Relaxed structures: MgSnN2

One point defect at a time was put into MgSnN2: Sn vacancy; Mg-on-Sn antisite. The perfect cell has 64 atoms. Its lattice was held, and the atoms relaxed.

A neutral Sn vacancy in MgSnN2 (R3m), 64-atom cell, spin-polarized, relaxed in LDA:
{"group": "R3m", "cell": {"a": 13.497, "c": 16.636}, "sites": [["Mg", "3a", 0, 0, 0.504], ["Mg", "9b", 0.0822, 0.1645, 0.1686], ["Mg", "9b", 0.1668, 0.3337, 0.8368], ["Mg", "9b", 0.1731, 0.0866, 0.8359], ["Mg", "18c", 0.0829, 0.4162, 0.1695], ["N", "3a", 0, 0, 0.3777], ["N", "3a", 0, 0, 0.8515], ["N", "9b", 0.0834, 0.1667, 0.542], ["N", "9b", 0.0916, 0.1831, 0.0486], ["N", "9b", 0.1667, 0.3335, 0.7101], ["N", "9b", 0.1669, 0.0835, 0.2105], ["N", "9b", 0.1671, 0.0836, 0.7092], ["N", "9b", 0.1672, 0.3345, 0.2084], ["N", "18c", 0.0002, 0.2508, 0.8757], ["N", "18c", 0.0019, 0.2511, 0.3766], ["Sn", "9b", 0.0011, 0.5005, 0.9943], ["Sn", "9b", 0.084, 0.168, 0.6616], ["Sn", "9b", 0.1678, 0.0839, 0.3298], ["Sn", "18c", 0.002, 0.2466, 0.9958]]}

A neutral Mg-on-Sn antisite in MgSnN2 (R3m), 64-atom cell, spin-polarized, relaxed in LDA:
{"group": "R3m", "cell": {"a": 13.497, "c": 16.636}, "sites": [["Mg", "3a", 0, 0, 0.0015], ["Mg", "3a", 0, 0, 0.5037], ["Mg", "9b", 0.0834, 0.1667, 0.1689], ["Mg", "9b", 0.1652, 0.0826, 0.837], ["Mg", "9b", 0.1669, 0.3338, 0.8365], ["Mg", "18c", 0.0004, 0.2505, 0.5032], ["N", "3a", 0, 0, 0.3768], ["N", "3a", 0, 0, 0.8793], ["N", "9b", 0.0834, 0.1669, 0.5415], ["N", "9b", 0.0845, 0.169, 0.0444], ["N", "9b", 0.1666, 0.0833, 0.7098], ["N", "9b", 0.1666, 0.0833, 0.2085], ["N", "9b", 0.1669, 0.3338, 0.7096], ["N", "9b", 0.1669, 0.3338, 0.2083], ["N", "18c", 0.0004, 0.2496, 0.8751], ["N", "18c", 0.0005, 0.2505, 0.3763], ["Sn", "9b", 0.0002, 0.5001, 0.9941], ["Sn", "9b", 0.0838, 0.1676, 0.6607], ["Sn", "9b", 0.1671, 0.0836, 0.3276], ["Sn", "18c", 0.0018, 0.2474, 0.9951]]}
